Hf4GaC2Te (P-6m2)

Hf4GaC2Te was built from Hf4AlC2Te (P-6m2) by replacing Al by Ga.

How was it computed?
We optimised the atoms and lattice with plane-wave PBEsol in GPAW, keeping the symmetry. For comparison we relaxed it with the machine-learned potential PET-OMat-S.

Computing times, on virtual CPUs of a shared Intel Xeon server
Method | k-points | One run
PBEsol (GPAW) | 13×13×3 | 2.4 min on 2 CPUs
r2SCAN (VASP) | 13×13×3 | not given
rMS-RPBEl (VASP) | 13×13×3 | not given
HSE06 (VASP) | 14×14×4 | not given
PET-OMat-S | n/a | under 1 s on 1 CPU
One run is the wall time to compute the 8-atom cell from scratch, at fixed geometry with those k-points, plus any analysis of its bands, orbitals and charges, which differs between methods. HSE06 (VASP) takes its exact exchange from every second k-point along each axis.

The formation energy's elemental references include diamond-cubic C. The density of states is a broadened average over interpolated bands, and can be 20% or more from the value at the Fermi level itself.

Where are the atoms?
The crystal is hexagonal (P-6m2). Its primitive cell in extended XYZ format, in Å:
8
Lattice="3.3641 0 0 -1.6821 2.9134 0 0 0 13.5127" pbc="T T T"
C 1.682 0.971 3.397
C 1.682 0.971 10.116
Ga 0 0 0
Te 0 1.942 6.756
Hf 0 0 4.605
Hf 0 0 8.907
Hf 0 1.942 2.197
Hf 0 1.942 11.316

What does the calculation predict?
Method | Formation energy (eV/atom) | Volume per atom (Å³) | Bulk modulus (GPa) | Density of states at E_F (states/eV per atom)
PBEsol | −0.837 | 16.55 | n/a | 0.21
PET-OMat-S | −0.800 | 17.08 | 135 | n/a

It has no band gap in PBEsol, and the states at the Fermi level are mainly Hf d. It has none in HSE06 either.

What is known of its stability?
At 0 K, PET-OMat-S finds no imaginary vibration in a supercell of 32 atoms.